Crystal record: GaBP2 (P-4m2)

GaBP2 was modelled from InBP2 (P-4m2; itself made from InP by substitution) by replacing In by Ga.

Our DFT code relaxed the cell in PBEsol, with our DFT code's soft PAW datasets, plane waves to 420 eV, Gaussian smearing of 0.1 eV. That geometry also served for the hybrid HSE06 (VASP). A copy was also relaxed with the machine-learned potential SevenNet-0 and r2SCAN (our DFT code).

Computing times, on virtual CPUs of a shared Intel Xeon (Granite Rapids) server
Method | k-points | One run
PBEsol (our DFT code) | 10×10×6 | 29 s on 1 CPU
r2SCAN (our DFT code) | 10×10×6 | 43 s on 1 CPU
HSE06 (VASP) | 5×5×4 | not given
SevenNet-0 | n/a | under 1 s on 1 CPU
One run is the wall time to compute the 4-atom cell from scratch, at fixed geometry with those k-points, plus any analysis of its bands, orbitals and charges, which differs between methods.

The HSE06 k-mesh misses a band edge, which was reached by a step of 0.46 eV along the PBEsol bands. The formation energy's elemental references include orthorhombic P.

The crystal is tetragonal (P-4m2). Its primitive cell in extended XYZ format, in Å:
4
Lattice="3.4718 0 0 0 3.4718 0 0 0 5.134" pbc="T T T"
B 0 0 0
P 0 1.736 4.061
P 1.736 0 1.073
Ga 1.736 1.736 2.567

Ga has 4 P at 2.29 Å; B has 4 P at 2.04 Å.

Property | PBEsol | HSE06 | SevenNet-0 | r2SCAN
Band gap (eV) | 0.23 | 1.02 | n/a | 0.69
Formation energy (eV/atom) | −0.208 | n/a | −0.256 | −0.272
Volume per atom (Å³) | 15.47 | n/a | 15.67 | 15.66
Bulk modulus (GPa) | 117 | n/a | 98 | 118
Harmonic-mean electron mass (m_e) | n/a | n/a | n/a | 0.256
Harmonic-mean hole mass (m_e) | n/a | n/a | n/a | 0.24
Shear modulus (GPa) | 84 | n/a | 33 | 91
Highest TO phonon at Γ (cm⁻¹) | 674 | n/a | 563 | 682

At 0 K, PBEsol finds no imaginary vibration at the zone centre.